Relaxed structures: Rh5Zn

Biaxial strain was applied to Rh5Zn in the (001) plane. Positive strain is tensile. The atoms and the rest of the lattice relaxed, so that the only stress is the imposed one.

Rh5Zn (P4/mmm), relaxed in rVV10 (VASP):
{"group": "P4/mmm", "cell": {"a": 2.754, "c": 11.396}, "sites": [["Rh", "1a", 0, 0, 0], ["Rh", "2g", 0, 0, 0.3357], ["Rh", "2h", 0.5, 0.5, 0.1694], ["Zn", "1d", 0.5, 0.5, 0.5]]}

Rh5Zn (P4/mmm), relaxed in mBEEF (VASP):
{"group": "P4/mmm", "cell": {"a": 2.693, "c": 11.15}, "sites": [["Rh", "1a", 0, 0, 0], ["Rh", "2g", 0, 0, 0.3336], ["Rh", "2h", 0.5, 0.5, 0.1693], ["Zn", "1d", 0.5, 0.5, 0.5]]}

Rh5Zn (P4/mmm), relaxed in HSE06 (our DFT code):
{"group": "P4/mmm", "cell": {"a": 2.696, "c": 11.169}, "sites": [["Rh", "1a", 0, 0, 0], ["Rh", "2g", 0, 0, 0.3338], ["Rh", "2h", 0.5, 0.5, 0.1693], ["Zn", "1d", 0.5, 0.5, 0.5]]}

Rh5Zn (P4/mmm), relaxed in LDA (SIESTA):
{"group": "P4/mmm", "cell": {"a": 2.671, "c": 11.099}, "sites": [["Rh", "1a", 0, 0, 0], ["Rh", "2g", 0, 0, 0.3356], ["Rh", "2h", 0.5, 0.5, 0.1695], ["Zn", "1d", 0.5, 0.5, 0.5]]}

Rh5Zn (P4/mmm), +0.8% biaxial strain in the (001) plane, relaxed in r2SCAN (our DFT code):
{"group": "P4/mmm", "cell": {"a": 2.727, "c": 11.075}, "sites": [["Rh", "1a", 0, 0, 0], ["Rh", "2g", 0, 0, 0.3368], ["Rh", "2h", 0.5, 0.5, 0.17], ["Zn", "1d", 0.5, 0.5, 0.5]]}

Rh5Zn (P4/mmm), +0.8% biaxial strain in the (001) plane, relaxed in PBEsol (our DFT code):
{"group": "P4/mmm", "cell": {"a": 2.71, "c": 11.048}, "sites": [["Rh", "1a", 0, 0, 0], ["Rh", "2g", 0, 0, 0.336], ["Rh", "2h", 0.5, 0.5, 0.1697], ["Zn", "1d", 0.5, 0.5, 0.5]]}

Rh5Zn (P4/mmm), +0.8% biaxial strain in the (001) plane, relaxed in rVV10 (VASP):
{"group": "P4/mmm", "cell": {"a": 2.776, "c": 11.29}, "sites": [["Rh", "1a", 0, 0, 0], ["Rh", "2g", 0, 0, 0.3364], ["Rh", "2h", 0.5, 0.5, 0.1697], ["Zn", "1d", 0.5, 0.5, 0.5]]}

Rh5Zn (P4/mmm), +0.8% biaxial strain in the (001) plane, relaxed in mBEEF (VASP):
{"group": "P4/mmm", "cell": {"a": 2.715, "c": 11.062}, "sites": [["Rh", "1a", 0, 0, 0], ["Rh", "2g", 0, 0, 0.3341], ["Rh", "2h", 0.5, 0.5, 0.1696], ["Zn", "1d", 0.5, 0.5, 0.5]]}

Rh5Zn (P4/mmm), +0.8% biaxial strain in the (001) plane, relaxed in HSE06 (our DFT code):
{"group": "P4/mmm", "cell": {"a": 2.718, "c": 11.068}, "sites": [["Rh", "1a", 0, 0, 0], ["Rh", "2g", 0, 0, 0.3341], ["Rh", "2h", 0.5, 0.5, 0.1695], ["Zn", "1d", 0.5, 0.5, 0.5]]}

Rh5Zn (P4/mmm), +0.8% biaxial strain in the (001) plane, relaxed in LDA (SIESTA):
{"group": "P4/mmm", "cell": {"a": 2.692, "c": 10.996}, "sites": [["Rh", "1a", 0, 0, 0], ["Rh", "2g", 0, 0, 0.3362], ["Rh", "2h", 0.5, 0.5, 0.1698], ["Zn", "1d", 0.5, 0.5, 0.5]]}

Rh5Zn (P4/mmm), +1.6% biaxial strain in the (001) plane, relaxed in r2SCAN (our DFT code):
{"group": "P4/mmm", "cell": {"a": 2.748, "c": 10.968}, "sites": [["Rh", "1a", 0, 0, 0], ["Rh", "2g", 0, 0, 0.3376], ["Rh", "2h", 0.5, 0.5, 0.1703], ["Zn", "1d", 0.5, 0.5, 0.5]]}

Rh5Zn (P4/mmm), +1.6% biaxial strain in the (001) plane, relaxed in PBEsol (our DFT code):
{"group": "P4/mmm", "cell": {"a": 2.732, "c": 10.943}, "sites": [["Rh", "1a", 0, 0, 0], ["Rh", "2g", 0, 0, 0.3367], ["Rh", "2h", 0.5, 0.5, 0.17], ["Zn", "1d", 0.5, 0.5, 0.5]]}

Rh5Zn (P4/mmm), +1.6% biaxial strain in the (001) plane, relaxed in rVV10 (VASP):
{"group": "P4/mmm", "cell": {"a": 2.798, "c": 11.181}, "sites": [["Rh", "1a", 0, 0, 0], ["Rh", "2g", 0, 0, 0.3371], ["Rh", "2h", 0.5, 0.5, 0.17], ["Zn", "1d", 0.5, 0.5, 0.5]]}

Rh5Zn (P4/mmm), +1.6% biaxial strain in the (001) plane, relaxed in mBEEF (VASP):
{"group": "P4/mmm", "cell": {"a": 2.736, "c": 10.971}, "sites": [["Rh", "1a", 0, 0, 0], ["Rh", "2g", 0, 0, 0.3346], ["Rh", "2h", 0.5, 0.5, 0.1698], ["Zn", "1d", 0.5, 0.5, 0.5]]}

Rh5Zn (P4/mmm), +1.6% biaxial strain in the (001) plane, relaxed in HSE06 (our DFT code):
{"group": "P4/mmm", "cell": {"a": 2.739, "c": 10.964}, "sites": [["Rh", "1a", 0, 0, 0], ["Rh", "2g", 0, 0, 0.3345], ["Rh", "2h", 0.5, 0.5, 0.1697], ["Zn", "1d", 0.5, 0.5, 0.5]]}

Rh5Zn (P4/mmm), +1.6% biaxial strain in the (001) plane, relaxed in LDA (SIESTA):
{"group": "P4/mmm", "cell": {"a": 2.713, "c": 10.887}, "sites": [["Rh", "1a", 0, 0, 0], ["Rh", "2g", 0, 0, 0.337], ["Rh", "2h", 0.5, 0.5, 0.1701], ["Zn", "1d", 0.5, 0.5, 0.5]]}

Rh5Zn (P4/mmm), +2.4% biaxial strain in the (001) plane, relaxed in r2SCAN (our DFT code):
{"group": "P4/mmm", "cell": {"a": 2.77, "c": 10.856}, "sites": [["Rh", "1a", 0, 0, 0], ["Rh", "2g", 0, 0, 0.3385], ["Rh", "2h", 0.5, 0.5, 0.1707], ["Zn", "1d", 0.5, 0.5, 0.5]]}

Rh5Zn (P4/mmm), +2.4% biaxial strain in the (001) plane, relaxed in PBEsol (our DFT code):
{"group": "P4/mmm", "cell": {"a": 2.753, "c": 10.835}, "sites": [["Rh", "1a", 0, 0, 0], ["Rh", "2g", 0, 0, 0.3376], ["Rh", "2h", 0.5, 0.5, 0.1704], ["Zn", "1d", 0.5, 0.5, 0.5]]}

Rh5Zn (P4/mmm), +2.4% biaxial strain in the (001) plane, relaxed in rVV10 (VASP):
{"group": "P4/mmm", "cell": {"a": 2.82, "c": 11.069}, "sites": [["Rh", "1a", 0, 0, 0], ["Rh", "2g", 0, 0, 0.338], ["Rh", "2h", 0.5, 0.5, 0.1703], ["Zn", "1d", 0.5, 0.5, 0.5]]}

Rh5Zn (P4/mmm), +2.4% biaxial strain in the (001) plane, relaxed in mBEEF (VASP):
{"group": "P4/mmm", "cell": {"a": 2.758, "c": 10.872}, "sites": [["Rh", "1a", 0, 0, 0], ["Rh", "2g", 0, 0, 0.3354], ["Rh", "2h", 0.5, 0.5, 0.17], ["Zn", "1d", 0.5, 0.5, 0.5]]}

Rh5Zn (P4/mmm), +2.4% biaxial strain in the (001) plane, relaxed in HSE06 (our DFT code):
{"group": "P4/mmm", "cell": {"a": 2.761, "c": 10.857}, "sites": [["Rh", "1a", 0, 0, 0], ["Rh", "2g", 0, 0, 0.3352], ["Rh", "2h", 0.5, 0.5, 0.1699], ["Zn", "1d", 0.5, 0.5, 0.5]]}

Rh5Zn (P4/mmm), +2.4% biaxial strain in the (001) plane, relaxed in LDA (SIESTA):
{"group": "P4/mmm", "cell": {"a": 2.734, "c": 10.776}, "sites": [["Rh", "1a", 0, 0, 0], ["Rh", "2g", 0, 0, 0.3379], ["Rh", "2h", 0.5, 0.5, 0.1705], ["Zn", "1d", 0.5, 0.5, 0.5]]}

Rh5Zn (P4/mmm), +2.4% biaxial strain in the (001) plane, other dimensions held, relaxed in r2SCAN (our DFT code):
{"group": "P4/mmm", "cell": {"a": 2.77, "c": 11.181}, "sites": [["Rh", "1a", 0, 0, 0], ["Rh", "2g", 0, 0, 0.3354], ["Rh", "2h", 0.5, 0.5, 0.1696], ["Zn", "1d", 0.5, 0.5, 0.5]]}

Rh5Zn (P4/mmm), +2.4% biaxial strain in the (001) plane, other dimensions held, relaxed in PBEsol (our DFT code):
{"group": "P4/mmm", "cell": {"a": 2.753, "c": 11.148}, "sites": [["Rh", "1a", 0, 0, 0], ["Rh", "2g", 0, 0, 0.3345], ["Rh", "2h", 0.5, 0.5, 0.1693], ["Zn", "1d", 0.5, 0.5, 0.5]]}

Rh5Zn (P4/mmm), +2.4% biaxial strain in the (001) plane, other dimensions held, relaxed in rVV10 (VASP):
{"group": "P4/mmm", "cell": {"a": 2.82, "c": 11.396}, "sites": [["Rh", "1a", 0, 0, 0], ["Rh", "2g", 0, 0, 0.335], ["Rh", "2h", 0.5, 0.5, 0.1693], ["Zn", "1d", 0.5, 0.5, 0.5]]}

Rh5Zn (P4/mmm), +2.4% biaxial strain in the (001) plane, other dimensions held, relaxed in mBEEF (VASP):
{"group": "P4/mmm", "cell": {"a": 2.758, "c": 11.15}, "sites": [["Rh", "1a", 0, 0, 0], ["Rh", "2g", 0, 0, 0.3325], ["Rh", "2h", 0.5, 0.5, 0.1692], ["Zn", "1d", 0.5, 0.5, 0.5]]}

Rh5Zn (P4/mmm), +2.4% biaxial strain in the (001) plane, other dimensions held, relaxed in HSE06 (our DFT code):
{"group": "P4/mmm", "cell": {"a": 2.761, "c": 11.167}, "sites": [["Rh", "1a", 0, 0, 0], ["Rh", "2g", 0, 0, 0.3323], ["Rh", "2h", 0.5, 0.5, 0.169], ["Zn", "1d", 0.5, 0.5, 0.5]]}

Rh5Zn (P4/mmm), +2.4% biaxial strain in the (001) plane, other dimensions held, relaxed in LDA (SIESTA):
{"group": "P4/mmm", "cell": {"a": 2.734, "c": 11.1}, "sites": [["Rh", "1a", 0, 0, 0], ["Rh", "2g", 0, 0, 0.3347], ["Rh", "2h", 0.5, 0.5, 0.1693], ["Zn", "1d", 0.5, 0.5, 0.5]]}
